Computed properties of Ag8SeF6 (R-3)

Ag8SeF6 was derived from Ag8SF6 (R-3) by replacing S by Se.

How was it computed?
The geometry is from r2SCAN (our DFT code, 500 eV cutoff) under symmetry constraints. Values from PBEsol (our DFT code) and the machine-learned potential SevenNet-0 follow a separate relaxation.

Computing times, on virtual CPUs of a shared AMD EPYC server
Method | k-points | One run
r2SCAN (our DFT code) | 6×6×6 | 97 s on 1 CPU
r2SCAN (VASP) | 6×6×6 | not given
PBEsol (our DFT code) | 6×6×6 | 68 s on 1 CPU
r2SCAN+SOC (our DFT code) | 6×6×6 | 1.9 min on 4 CPUs
MS1 (VASP) | 6×6×6 | not given
SevenNet-0 | n/a | under 1 s on 1 CPU
One run is the wall time to compute the 15-atom cell from scratch, at fixed geometry with those k-points, plus any analysis of its bands, orbitals and charges, which differs between methods.

An atom moved by 1.1 Å as the cell relaxed, so its bonds may not be those that it was built with. A machine-learned potential finds that this structure, once disturbed, distorts and gains at least 5 meV per atom. The density of states is a broadened average over interpolated bands, and can be 20% or more from the value at the Fermi level itself.

What does the calculation predict?
Property | Method and value
Formation energy (eV/atom) | r2SCAN gives −0.961, PBEsol gives −0.746, SevenNet-0 gives −0.824
Volume per atom (Å³) | r2SCAN gives 15.54, PBEsol gives 15.10, SevenNet-0 gives 15.93
Bulk modulus (GPa) | PBEsol gives 40, SevenNet-0 gives 53
Density of states within 0.4 eV of E_F (states/eV per atom) | r2SCAN gives 0.21, PBEsol gives 0.22

It has no band gap in r2SCAN. The hybrid HISS in our DFT code has no result, as it relaxes the crystal to another structure. The hybrid HSE06 in our DFT code has no result, as it relaxes the crystal to another structure.

What is known of its stability?
At 0 K, PBEsol finds it unstable, with imaginary vibration at the zone centre (down to 30i cm⁻¹).

Where are the atoms?
data_Ag8SeF6
_symmetry_space_group_name_H-M 'R-3'
_symmetry_Int_Tables_number 148
_cell_length_a 8.46
_cell_length_b 8.46
_cell_length_c 11.279
_cell_angle_alpha 90
_cell_angle_beta 90
_cell_angle_gamma 120
loop_
_atom_site_label
_atom_site_fract_x
_atom_site_fract_y
_atom_site_fract_z
F1 0.2149 0.2096 0.386
Se1 0 0 0
Ag1 0 0 0.253
Ag2 0.0135 0.2865 0.1165